Computed properties of Mg4OTe3 (R3m)

This crystal was modelled from Zn4STe3 (R3m; itself made from ZnTe by substitution) by replacing Zn by Mg, then replacing S by O.

Method
We optimised the atoms and lattice with plane-wave r2SCAN in our DFT code, keeping the symmetry. We then ran the hybrid HSE06 (our DFT code) on the result. For comparison we relaxed it with PBEsol (our DFT code).

Computing times, on virtual CPUs of a shared AMD EPYC server
Method | k-points | One run
r2SCAN (our DFT code) | 7×7×7 | 84 s on 1 CPU
PBEsol (our DFT code) | 7×7×7 | 57 s on 1 CPU
r2SCAN (our DFT code, second run) | 7×7×7 | 51 s on 1 CPU
HSE06 (our DFT code) | 4×4×4 | 43 s on 2 CPUs
DD-r2SCANH+SOC (our DFT code) | 4×4×4 | 3.5 min on 8 CPUs
One run is the wall time to compute the 8-atom cell from scratch, at fixed geometry with those k-points, plus any analysis of its bands, orbitals and charges, which differs between methods. One run of DD-r2SCANH+SOC (our DFT code) leaves out the run for its permittivity.

A machine-learned potential finds that this structure, once disturbed, distorts and gains at least 149 meV per atom. Spin-orbit coupling is left out of the properties listed below, though the crystal holds Te.

Structure
data_Mg4OTe3
_symmetry_space_group_name_H-M 'R3m'
_symmetry_Int_Tables_number 160
_cell_length_a 4.276
_cell_length_b 4.276
_cell_length_c 42.298
_cell_angle_alpha 90
_cell_angle_beta 90
_cell_angle_gamma 120
loop_
_atom_site_label
_atom_site_fract_x
_atom_site_fract_y
_atom_site_fract_z
O1 0 0 0.4354
Mg1 0 0 0.6304
Mg2 0 0 0.871
Mg3 0 0 0.1126
Mg4 0 0 0.3903
Te1 0 0 0.9367
Te2 0 0 0.1776
Te3 0 0 0.6961

Properties
Property | Method and value
Band gap (eV) | r2SCAN gives 1.30, HSE06 gives 1.56, PBEsol gives 0.63
Formation energy (eV/atom) | r2SCAN gives −1.167, PBEsol gives −0.974
Volume per atom (Å³) | r2SCAN gives 27.91, PBEsol gives 27.52
Harmonic-mean electron mass (m_e) | r2SCAN gives 0.267, PBEsol gives 0.189

In r2SCAN the gap is direct; the valence edge is mainly Te p. The hybrid DD-r2SCANH+SOC in our DFT code disagrees on the band gap, giving 2.00 eV. Local-orbital PBEsol in the program CP2K has no result, as it failed a test of convergence.

Stability
At 0 K, r2SCAN finds it unstable, with imaginary vibration at the zone centre (down to 190i cm⁻¹).